Relaxed structures: TaV2

In TaV2, one Ta atom in 8 was replaced by Ti or W. All runs used one cell of 24 atoms, in which the atoms and the lattice relaxed.

Ti substituting for Ta in TaV2 (Fd-3m), 1 in 8, relaxed in PBEsol (VASP):
{"group": "P-43m", "cell": {"a": 7.046}, "sites": [["Ta", "3c", 0, 0.5, 0.5], ["Ta", "4e", 0.2503, 0.2503, 0.7497], ["Ti", "1a", 0, 0, 0], ["V", "4e", 0.3747, 0.3747, 0.3747], ["V", "12i", 0.1245, 0.1245, 0.3742]]}

W substituting for Ta in TaV2 (Fd-3m), 1 in 8, relaxed in PBEsol (VASP):
{"group": "P-43m", "cell": {"a": 7.035}, "sites": [["Ta", "3c", 0, 0.5, 0.5], ["Ta", "4e", 0.2489, 0.2489, 0.7511], ["V", "4e", 0.3749, 0.3749, 0.3749], ["V", "12i", 0.1242, 0.1242, 0.3736], ["W", "1a", 0, 0, 0]]}
